Relaxed structures: SrTe2

One point defect at a time was put into SrTe2: Sr vacancy; Te vacancy (8-fold site); Te vacancy (7-fold site). The perfect cell has 24 atoms. Its lattice was held, and the atoms relaxed.

SrTe2 (Pnma), relaxed in r2SCAN (VASP):
{"group": "Pnma", "cell": {"a": 8.1, "b": 4.445, "c": 11.231}, "sites": [["Sr", "4c", 0.1912, 0.25, 0.1498], ["Te", "4c", 0.1076, 0.25, 0.4545], ["Te", "4c", 0.1218, 0.25, 0.84]]}

A neutral Sr vacancy in SrTe2 (Pnma), 24-atom cell, relaxed in r2SCAN (VASP):
23
Lattice="0 -8.8894 0 8.0996 -4.4447 0 0 4.4447 11.2312" pbc="T T T"
Te 3.307 -10.03 0.467
Te 3.307 -5.527 0.467
Sr 6.587 -9.997 1.696
Sr 6.587 -5.56 1.696
Te 0.96 -7.778 1.827
Te 1.024 -3.334 1.832
Te 4.981 -3.334 3.727
Te 5.115 -7.778 3.831
Sr 2.43 -5.589 3.911
Sr 2.43 -1.079 3.911
Te 7.149 -9.987 5.151
Te 7.149 -5.569 5.151
Te 0.713 1.111 6.046
Te 0.994 -3.334 6.317
Sr 5.607 -3.334 7.29
Te 2.94 -5.375 7.363
Te 2.94 -1.292 7.363
Te 7.094 -5.51 9.476
Te 7.094 -1.157 9.476
Sr 1.581 1.111 9.533
Sr 1.506 -3.334 9.723
Te 5.033 1.111 10.548
Te 5.05 -3.334 10.696

A neutral Sr vacancy in SrTe2 (Pnma), 24-atom cell, relaxed in PBEsol (VASP):
23
Lattice="0 -8.7609 0 7.9499 -4.3805 0 0 4.3805 11.0322" pbc="T T T"
Te 3.197 -9.883 0.5
Te 3.197 -5.449 0.5
Sr 6.448 -9.862 1.632
Sr 6.448 -5.47 1.632
Te 0.966 -7.666 1.822
Te 1 -3.285 1.817
Te 5.024 -7.666 3.723
Te 4.916 -3.285 3.665
Sr 2.4 -5.49 3.89
Sr 2.4 -1.08 3.89
Te 7.028 -9.821 5.033
Te 7.028 -5.511 5.033
Te 0.774 1.095 5.982
Te 0.924 -3.285 6.181
Sr 5.499 -3.285 7.113
Te 2.905 -5.353 7.28
Te 2.905 -1.218 7.28
Te 6.946 -5.45 9.244
Te 6.946 -1.121 9.244
Sr 1.552 1.095 9.392
Sr 1.498 -3.285 9.528
Te 4.941 1.095 10.366
Te 4.944 -3.285 10.492

A neutral Te vacancy (8-fold site) in SrTe2 (Pnma), 24-atom cell, relaxed in r2SCAN (VASP):
23
Lattice="0 -8.8894 0 8.0996 -4.4447 0 0 4.4447 11.2312" pbc="T T T"
Te 3.231 -10.343 0.481
Te 2.954 -6.066 0.538
Sr 6.393 -5.745 1.579
Sr 6.5 -9.95 1.723
Te 1.017 -7.533 1.93
Te 0.923 -3.23 1.854
Te 5.108 -3.419 3.659
Te 5.005 -7.825 3.864
Sr 2.494 -1.041 3.861
Sr 2.491 -5.388 4.017
Te 7.209 -5.232 5.031
Te 7.236 -9.727 5.132
Te 0.929 -3.014 6.163
Te 0.952 1.395 6.158
Sr 5.683 -3.246 7.342
Sr 5.671 -7.743 7.357
Te 3.114 -5.673 7.446
Te 3.07 -1.177 7.485
Te 7.079 -5.55 9.477
Sr 1.523 -3.53 9.508
Te 7.008 -1.036 9.533
Sr 1.433 1.092 9.624
Te 4.878 -3.745 10.68

A neutral Te vacancy (8-fold site) in SrTe2 (Pnma), 24-atom cell, relaxed in PBEsol (VASP):
23
Lattice="0 -8.7609 0 7.9499 -4.3805 0 0 4.3805 11.0322" pbc="T T T"
Te 3.156 -10.147 0.48
Te 2.891 -5.885 0.55
Sr 6.3 -5.605 1.541
Sr 6.366 -9.787 1.647
Te 0.924 -3.193 1.836
Te 0.971 -7.445 1.917
Te 5.017 -3.312 3.62
Te 4.921 -7.659 3.774
Sr 2.467 -1.035 3.826
Sr 2.464 -5.338 3.955
Te 7.11 -9.686 5.02
Te 7.098 -5.286 4.952
Te 0.941 1.26 6.05
Te 0.898 -3.092 6.056
Sr 5.555 -7.638 7.211
Sr 5.563 -3.227 7.178
Te 3.047 -5.534 7.323
Te 3.014 -1.109 7.358
Te 6.952 -5.475 9.293
Te 6.881 -1.041 9.331
Sr 1.477 -3.436 9.379
Sr 1.415 1.086 9.455
Te 4.772 -3.584 10.483

A neutral Te vacancy (7-fold site) in SrTe2 (Pnma), 24-atom cell, relaxed in r2SCAN (VASP):
23
Lattice="0 -8.8894 0 8.0996 -4.4447 0 0 4.4447 11.2312" pbc="T T T"
Te 3.171 -10.321 0.583
Te 3.199 -5.893 0.624
Sr 6.632 -10.208 1.591
Sr 6.586 -5.598 1.663
Te 0.984 -3.223 1.792
Te 1.101 -7.762 1.899
Te 4.955 -3.407 3.756
Sr 2.167 -5.345 4.035
Sr 2.475 -1.081 4.126
Te 6.603 -9.12 4.722
Te 7.134 -5.225 5.032
Te 0.626 -3.11 6.047
Te 0.898 1.292 6.08
Te 3.1 -5.7 7.336
Sr 5.767 -3.215 7.267
Sr 5.617 -7.755 7.496
Te 3.154 -1.359 7.479
Te 7.185 -5.49 9.446
Sr 1.669 0.977 9.434
Sr 1.711 -3.485 9.526
Te 7.218 -1.055 9.475
Te 5.061 -3.644 10.764
Te 4.958 0.818 10.776

A neutral Te vacancy (7-fold site) in SrTe2 (Pnma), 24-atom cell, relaxed in PBEsol (VASP):
23
Lattice="0 -8.7609 0 7.9499 -4.3805 0 0 4.3805 11.0322" pbc="T T T"
Te 3.137 -10.03 0.568
Te 3.146 -5.667 0.588
Sr 6.511 -10.005 1.557
Sr 6.474 -5.477 1.63
Te 0.948 -3.219 1.759
Te 1.058 -7.679 1.851
Te 4.874 -3.332 3.687
Sr 2.146 -5.309 3.947
Sr 2.425 -1.099 4.038
Te 6.528 -9.194 4.703
Te 7.032 -5.268 4.96
Te 0.668 -3.15 5.994
Te 0.898 1.227 5.994
Sr 5.65 -3.192 7.086
Te 3.015 -5.59 7.23
Sr 5.497 -7.659 7.308
Te 3.094 -1.325 7.368
Te 7.037 -5.455 9.255
Te 7.059 -1.091 9.293
Sr 1.622 0.979 9.311
Sr 1.63 -3.396 9.39
Te 4.951 -3.466 10.548
Te 4.875 0.917 10.564
